Relaxed structures: Pt2Pd3Ge2Si3

Hydrostatic pressure was applied to Pt2Pd3Ge2Si3. The atoms and the lattice relaxed at each pressure.

Pt2Pd3Ge2Si3 (P3m1), unstable to distortion according to a learned potential, relaxed in r2SCAN (VASP):
{"group": "P3m1", "cell": {"a": 3.694, "c": 14.287}, "sites": [["Ge", "1a", 0, 0, 0.853], ["Ge", "1c", "2/3", "1/3", 0.1527], ["Pd", "1b", "1/3", "2/3", 0.2386], ["Pd", "1c", "2/3", "1/3", 0.5458], ["Pd", "1c", "2/3", "1/3", 0.9579], ["Pt", "1a", 0, 0, 0.6679], ["Pt", "1c", "2/3", "1/3", 0.3617], ["Si", "1a", 0, 0, 0.0492], ["Si", "1a", 0, 0, 0.4433], ["Si", "1b", "1/3", "2/3", 0.7301]]}

Pt2Pd3Ge2Si3 (P3m1), unstable to distortion according to a learned potential, relaxed in PBEsol (VASP):
{"group": "P3m1", "cell": {"a": 3.675, "c": 14.206}, "sites": [["Ge", "1a", 0, 0, 0.8522], ["Ge", "1c", "2/3", "1/3", 0.1552], ["Pd", "1b", "1/3", "2/3", 0.2399], ["Pd", "1c", "2/3", "1/3", 0.5456], ["Pd", "1c", "2/3", "1/3", 0.9572], ["Pt", "1a", 0, 0, 0.6659], ["Pt", "1c", "2/3", "1/3", 0.3612], ["Si", "1a", 0, 0, 0.0483], ["Si", "1a", 0, 0, 0.445], ["Si", "1b", "1/3", "2/3", 0.7294]]}

Pt2Pd3Ge2Si3 (P3m1), at 2.5 GPa, relaxed in r2SCAN (VASP):
{"group": "P3m1", "cell": {"a": 3.662, "c": 14.254}, "sites": [["Ge", "1a", 0, 0, 0.8524], ["Ge", "1c", "2/3", "1/3", 0.1515], ["Pd", "1b", "1/3", "2/3", 0.2382], ["Pd", "1c", "2/3", "1/3", 0.5455], ["Pd", "1c", "2/3", "1/3", 0.9572], ["Pt", "1a", 0, 0, 0.6678], ["Pt", "1c", "2/3", "1/3", 0.3614], ["Si", "1a", 0, 0, 0.0493], ["Si", "1a", 0, 0, 0.4442], ["Si", "1b", "1/3", "2/3", 0.7326]]}

Pt2Pd3Ge2Si3 (P3m1), at 2.5 GPa, relaxed in PBEsol (VASP):
{"group": "P3m1", "cell": {"a": 3.641, "c": 14.193}, "sites": [["Ge", "1a", 0, 0, 0.8518], ["Ge", "1c", "2/3", "1/3", 0.1537], ["Pd", "1b", "1/3", "2/3", 0.2395], ["Pd", "1c", "2/3", "1/3", 0.5452], ["Pd", "1c", "2/3", "1/3", 0.9567], ["Pt", "1a", 0, 0, 0.666], ["Pt", "1c", "2/3", "1/3", 0.361], ["Si", "1a", 0, 0, 0.0485], ["Si", "1a", 0, 0, 0.4456], ["Si", "1b", "1/3", "2/3", 0.7321]]}

Pt2Pd3Ge2Si3 (P3m1), at 5 GPa, relaxed in r2SCAN (VASP):
{"group": "P3m1", "cell": {"a": 3.632, "c": 14.23}, "sites": [["Ge", "1a", 0, 0, 0.8519], ["Ge", "1c", "2/3", "1/3", 0.1505], ["Pd", "1b", "1/3", "2/3", 0.238], ["Pd", "1c", "2/3", "1/3", 0.5453], ["Pd", "1c", "2/3", "1/3", 0.9568], ["Pt", "1a", 0, 0, 0.6677], ["Pt", "1c", "2/3", "1/3", 0.3612], ["Si", "1a", 0, 0, 0.0492], ["Si", "1a", 0, 0, 0.4448], ["Si", "1b", "1/3", "2/3", 0.7346]]}

Pt2Pd3Ge2Si3 (P3m1), at 5 GPa, relaxed in PBEsol (VASP):
{"group": "P3m1", "cell": {"a": 3.61, "c": 14.182}, "sites": [["Ge", "1a", 0, 0, 0.8515], ["Ge", "1c", "2/3", "1/3", 0.1525], ["Pd", "1b", "1/3", "2/3", 0.2392], ["Pd", "1c", "2/3", "1/3", 0.545], ["Pd", "1c", "2/3", "1/3", 0.9562], ["Pt", "1a", 0, 0, 0.6661], ["Pt", "1c", "2/3", "1/3", 0.3608], ["Si", "1a", 0, 0, 0.0485], ["Si", "1a", 0, 0, 0.4461], ["Si", "1b", "1/3", "2/3", 0.7341]]}

Pt2Pd3Ge2Si3 (P3m1), at 10 GPa, relaxed in r2SCAN (VASP):
{"group": "P3m1", "cell": {"a": 3.573, "c": 14.242}, "sites": [["Ge", "1a", 0, 0, 0.8511], ["Ge", "1c", "2/3", "1/3", 0.1485], ["Pd", "1b", "1/3", "2/3", 0.2377], ["Pd", "1c", "2/3", "1/3", 0.5447], ["Pd", "1c", "2/3", "1/3", 0.9561], ["Pt", "1a", 0, 0, 0.6676], ["Pt", "1c", "2/3", "1/3", 0.3609], ["Si", "1a", 0, 0, 0.0493], ["Si", "1a", 0, 0, 0.4457], ["Si", "1b", "1/3", "2/3", 0.7383]]}

Pt2Pd3Ge2Si3 (P3m1), at 10 GPa, relaxed in PBEsol (VASP):
{"group": "P3m1", "cell": {"a": 3.551, "c": 14.207}, "sites": [["Ge", "1a", 0, 0, 0.8508], ["Ge", "1c", "2/3", "1/3", 0.1504], ["Pd", "1b", "1/3", "2/3", 0.2388], ["Pd", "1c", "2/3", "1/3", 0.5445], ["Pd", "1c", "2/3", "1/3", 0.9556], ["Pt", "1a", 0, 0, 0.6661], ["Pt", "1c", "2/3", "1/3", 0.3606], ["Si", "1a", 0, 0, 0.0485], ["Si", "1a", 0, 0, 0.4468], ["Si", "1b", "1/3", "2/3", 0.7378]]}
